Magnetic moments of Ni2Hg6Zn5 (I-43m)

The starting structure is that of Ir2Zn11 (I-43m), with Ir replaced by Ni, and the Zn on one of its sites replaced by Hg.

VASP relaxed the atoms and the lattice in PBE, with PBE PAW potentials (Ni_pv, Zn, Hg), a 520 eV cutoff, Gaussian smearing of 0.1 eV and 4×4×4 k-points along the computed cell's own vectors. The spins are collinear and spin–orbit coupling is left out, so no moment has an orbital part. An atom's moment is the part within a sphere round it, so the atoms' moments needn't add up to the cell's.

Computing times, on virtual CPUs of a shared Intel Xeon server
Method | k-points | Work | Runs | Total CPU time
PBE (VASP) | 4×4×4 | 1 cell of 26 atoms, relaxed | 5 | 4.1 h
A total includes any relaxation, mostly from another method's geometry, and further runs for band edges, spin states, other properties or references, whose cells and meshes can differ.

The PBE formation energy is against the pure elements, each relaxed by the same method, and has no fitted corrections. In a test on known compounds, such values lay typically 0.05 eV per atom from measured enthalpies, and over 0.18 in one case of ten.

The crystal is cubic, I-43m (No. 217), with a = 9.714 Å. These and the sites are of the conventional cell, and the computed one has 26 atoms.

Element | Site | Position | Spin moment in PBE (μB)
Ni | 8c | 0.3441, 0.3441, 0.3441 | 0.00
Zn | 8c | 0.0971, 0.0971, 0.0971 | 0.00
Zn | 12e | 0, 0, 0.3465 | 0.00
Hg | 24g | 0.0611, 0.3037, 0.3037 | 0.00

Net spin moment of the 26-atom cell: PBE gives 0.00 μB
Formation energy: PBE gives 0.072 eV/atom
Volume: PBE gives 17.63 Å³ per atom

In PBE the state given has no atom with a moment of 0.1 μB or more, and no gap or one of under 0.1 eV. Its spins started with sizes of 1.5 μB on Ni. The crystal was first relaxed from a start with parallel spins, and two other patterns of signs were then tried at that geometry. Both ended with much the same moments as the first. An order that wasn't tried may lie lower. The relaxation kept the symmetry of the atoms and their starting spins. Any distortions of under 0.02 Å were then averaged out.

As the formation energy is positive, the crystal is unstable against its elements in this method.